Computed properties of Cr3P4 (Immm)

Cr3P4 was derived from Mn3B4 (Immm) by replacing B by P, then replacing Mn by Cr.

How was it computed?
PBEsol: plane-wave DFT (VASP), gave the structure
r2SCAN: meta-GGA DFT (Quantum ESPRESSO), at the PBEsol geometry

Computing times, on virtual CPUs of a shared Intel Xeon server
Method | k-points | One run
PBEsol (VASP) | 13×13×13 | not given
r2SCAN (Quantum ESPRESSO) | 13×13×13 | 6.2 min on 16 CPUs
PBEsol+DMFT (w2dynamics) | 12×12×12 | not given
One run is the wall time to compute the 7-atom cell from scratch, at fixed geometry with those k-points, plus any analysis of its bands, orbitals and charges, which differs between methods. DMFT's k-points and times are for primitive cells, which can have fewer atoms, and one run covers its bands and all the iterations of its loop.

The cell's proportions changed by 27% as it relaxed. A machine-learned potential finds that this structure, once disturbed, distorts and gains at least 103 meV per atom. The properties listed below are for a state with no moment on Cr. The formation energy's elemental references include orthorhombic P. The density of states is a broadened average over interpolated bands, and can be 20% or more from the value at the Fermi level itself.

Where are the atoms?
The crystal is orthorhombic (Immm). Its primitive cell in POSCAR format:
Cr3P4
1.0
-3.0659 0 0
0 2.9345 0
1.533 -1.4673 -9.2395
P Cr
4 3
Direct
0.5648 0.5648 0.1297
0.4352 0.4352 0.8703
0.2109 0.7109 0.4217
0.7891 0.2891 0.5783
0 0 0
0.3403 0.8403 0.6806
0.6597 0.1597 0.3194

What does the calculation predict?
Method | Formation energy (eV/atom) | Volume per atom (Å³) | Density of states at E_F (states/eV per atom)
PBEsol | −0.406 | 11.88 | 0.55
r2SCAN | n/a | n/a | 0.41

It has no band gap in PBEsol, and the states at the Fermi level are mainly Cr d. The machine-learned potential SevenNet-0 has no result, as it relaxes the crystal to another structure. Dynamical mean-field theory (PBEsol+DMFT in w2dynamics; U = 4.5 eV and J = 0.7 eV on Cr d; a static U of 2 eV on P p) describes the paramagnet at 600 K. Such results depend on U and J, and some true Mott insulators stay metals. The paramagnet is a Fermi liquid. It has a mass enhancement of 1.3 and no large unscreened d moment.